HfZrTi2Si8 (Amm2)

The starting structure is that of TiSi2 (Cmcm), with 1/4 of the Ti replaced by Zr and 1/4 of the Ti replaced by Hf in one ordered arrangement.

Method
Structure relaxed by r2SCAN in our DFT code. Relaxed separately: PBEsol (our DFT code) and the machine-learned potential PET-OMat-S.

Computing times, on virtual CPUs of a shared Intel Xeon (Granite Rapids) server
Method | k-points | One run
r2SCAN (our DFT code) | 9×5×9 | 3 min on 2 CPUs
r2SCAN (VASP) | 9×5×9 | not given
PBEsol (our DFT code) | 9×5×9 | 4.1 min on 1 CPU
SCAN (VASP) | 9×5×9 | not given
PET-OMat-S | n/a | under 1 s on 1 CPU
One run is the wall time to compute the 12-atom cell from scratch, at fixed geometry with those k-points, plus any analysis of its bands, orbitals and charges, which differs between methods.

The density of states is a broadened average over interpolated bands, and can be 20% or more from the value at the Fermi level itself.

Structure
The crystal is orthorhombic (Amm2). Its primitive cell in POSCAR format:
HfZrTi2Si8
1.0
0 -3.5988 0
7.2167 0.0001 0
0 1.7994 7.0841
Si Ti Zr Hf
8 2 1 1
Direct
0.5468 0.2512 0.0936
0.4366 0.5 0.8732
0.2567 0.2508 0.5133
0.7561 0.5 0.5121
0.5468 0.7488 0.0936
0.4369 0 0.8737
0.2567 0.7492 0.5133
0.7571 0 0.5142
0.8969 0.2505 0.7937
0.8969 0.7495 0.7937
0.1063 0 0.2126
0.1064 0.5 0.2128

Stability
At 0 K, PBEsol finds no imaginary vibration at the zone centre.

Properties
Property | r2SCAN | PBEsol | PET-OMat-S
Formation energy (eV/atom) | −0.574 | −0.685 | −0.572
Volume per atom (Å³) | 15.33 | 15.01 | 15.51
Bulk modulus (GPa) | n/a | 139 | 126
Density of states within 0.4 eV of E_F (states/eV per atom) | 0.24 | 0.27 | n/a
Shear modulus (GPa) | n/a | 108 | 87
Debye temperature from elasticity (K) | n/a | 594 | 537
Highest phonon at Γ (cm⁻¹) | n/a | 454 | 434

It has no band gap in r2SCAN.